Relaxed structures: Ge4Si3C

Biaxial strain was applied to Ge4Si3C in the (001) plane. Positive strain is tensile. Indices refer to the conventional cell of the ordered crystal (Cm). The atoms and the rest of the lattice relaxed, so that the only stress is the imposed one.

Ge4Si3C (Cm), relaxed in r2SCAN (VASP):
{"group": "Cm", "cell": {"a": 13.822, "b": 3.757, "c": 6.462, "beta": 117.12}, "sites": [["C", "2a", 0.2855, 0, 0.634], ["Ge", "2a", 0.0271, 0, 0.7022], ["Ge", "2a", 0.231, 0.5, 0.4288], ["Ge", "2a", 0.2792, 0.5, 0.1008], ["Ge", "2a", 0.4715, 0.5, 0.2992], ["Si", "2a", 0.0362, 0.5, 0.1961], ["Si", "2a", 0.223, 0, 0.8512], ["Si", "2a", 0.4466, 0, 0.7876]]}

Ge4Si3C (Cm), -1.2% biaxial strain in the (001) plane, relaxed in r2SCAN (VASP):
{"group": "Cm", "cell": {"a": 13.656, "b": 3.712, "c": 6.477, "beta": 116.51}, "sites": [["C", "2a", 0.2855, 0, 0.6338], ["Ge", "2a", 0.0273, 0, 0.7], ["Ge", "2a", 0.2311, 0.5, 0.4303], ["Ge", "2a", 0.2786, 0.5, 0.1013], ["Ge", "2a", 0.4712, 0.5, 0.3004], ["Si", "2a", 0.0364, 0.5, 0.1943], ["Si", "2a", 0.223, 0, 0.8513], ["Si", "2a", 0.4469, 0, 0.7886]]}

Ge4Si3C (Cm), -1.2% biaxial strain in the (001) plane, relaxed in PBEsol (GPAW):
{"group": "Cm", "cell": {"a": 13.654, "b": 3.716, "c": 6.477, "beta": 116.38}, "sites": [["C", "2a", 0.2852, 0, 0.6326], ["Ge", "2a", 0.0273, 0, 0.6999], ["Ge", "2a", 0.2325, 0.5, 0.4357], ["Ge", "2a", 0.2775, 0.5, 0.1017], ["Ge", "2a", 0.4708, 0.5, 0.2988], ["Si", "2a", 0.038, 0.5, 0.1934], ["Si", "2a", 0.2229, 0, 0.8499], ["Si", "2a", 0.4458, 0, 0.7881]]}

Ge4Si3C (Cm), -2.4% biaxial strain in the (001) plane, relaxed in r2SCAN (VASP):
{"group": "Cm", "cell": {"a": 13.49, "b": 3.667, "c": 6.492, "beta": 115.86}, "sites": [["C", "2a", 0.2856, 0, 0.6335], ["Ge", "2a", 0.0275, 0, 0.6977], ["Ge", "2a", 0.2312, 0.5, 0.432], ["Ge", "2a", 0.278, 0.5, 0.1018], ["Ge", "2a", 0.4709, 0.5, 0.3014], ["Si", "2a", 0.0368, 0.5, 0.1924], ["Si", "2a", 0.2229, 0, 0.8515], ["Si", "2a", 0.4471, 0, 0.7896]]}

Ge4Si3C (Cm), -2.4% biaxial strain in the (001) plane, relaxed in PBEsol (GPAW):
{"group": "Cm", "cell": {"a": 13.489, "b": 3.671, "c": 6.501, "beta": 115.69}, "sites": [["C", "2a", 0.2145, 0.5, 0.3672], ["Ge", "2a", 0.0296, 0, 0.7003], ["Ge", "2a", 0.2235, 0, 0.8977], ["Ge", "2a", 0.2676, 0, 0.5623], ["Ge", "2a", 0.4724, 0.5, 0.3032], ["Si", "2a", 0.0537, 0.5, 0.2106], ["Si", "2a", 0.277, 0.5, 0.1497], ["Si", "2a", 0.4617, 0, 0.8091]]}

Ge4Si3C (Cm), -3.6% biaxial strain in the (001) plane, relaxed in r2SCAN (VASP):
{"group": "Cm", "cell": {"a": 13.324, "b": 3.622, "c": 6.508, "beta": 115.19}, "sites": [["C", "2a", 0.2143, 0.5, 0.3665], ["Ge", "2a", 0.0295, 0, 0.6979], ["Ge", "2a", 0.2228, 0, 0.8976], ["Ge", "2a", 0.2689, 0, 0.5658], ["Ge", "2a", 0.4722, 0.5, 0.3048], ["Si", "2a", 0.0527, 0.5, 0.2095], ["Si", "2a", 0.277, 0.5, 0.1483], ["Si", "2a", 0.4627, 0, 0.8097]]}

Ge4Si3C (Cm), -3.6% biaxial strain in the (001) plane, relaxed in PBEsol (GPAW):
{"group": "Cm", "cell": {"a": 13.323, "b": 3.626, "c": 6.536, "beta": 115.04}, "sites": [["C", "2a", 0.286, 0, 0.6335], ["Ge", "2a", 0.0278, 0, 0.6934], ["Ge", "2a", 0.2325, 0.5, 0.4402], ["Ge", "2a", 0.2751, 0.5, 0.1022], ["Ge", "2a", 0.4695, 0.5, 0.3002], ["Si", "2a", 0.039, 0.5, 0.189], ["Si", "2a", 0.2232, 0, 0.8499], ["Si", "2a", 0.4468, 0, 0.7916]]}

Ge4Si3C (Cm), -3.6% biaxial strain in the (001) plane, other dimensions held, relaxed in r2SCAN (VASP):
{"group": "Cm", "cell": {"a": 13.324, "b": 3.622, "c": 6.414, "beta": 116.28}, "sites": [["C", "2a", 0.215, 0.5, 0.3682], ["Ge", "2a", 0.0289, 0, 0.6985], ["Ge", "2a", 0.2228, 0, 0.8974], ["Ge", "2a", 0.2685, 0, 0.567], ["Ge", "2a", 0.4721, 0.5, 0.3012], ["Si", "2a", 0.053, 0.5, 0.2109], ["Si", "2a", 0.2769, 0.5, 0.1488], ["Si", "2a", 0.4628, 0, 0.808]]}

Ge4Si3C (Cm), -3.6% biaxial strain in the (001) plane, other dimensions held, relaxed in PBEsol (GPAW):
{"group": "Cm", "cell": {"a": 13.323, "b": 3.626, "c": 6.407, "beta": 116.21}, "sites": [["C", "2a", 0.2153, 0.5, 0.3688], ["Ge", "2a", 0.0294, 0, 0.7012], ["Ge", "2a", 0.2243, 0, 0.8962], ["Ge", "2a", 0.267, 0, 0.5609], ["Ge", "2a", 0.4722, 0.5, 0.3022], ["Si", "2a", 0.054, 0.5, 0.2116], ["Si", "2a", 0.2769, 0.5, 0.1495], ["Si", "2a", 0.4609, 0, 0.8096]]}
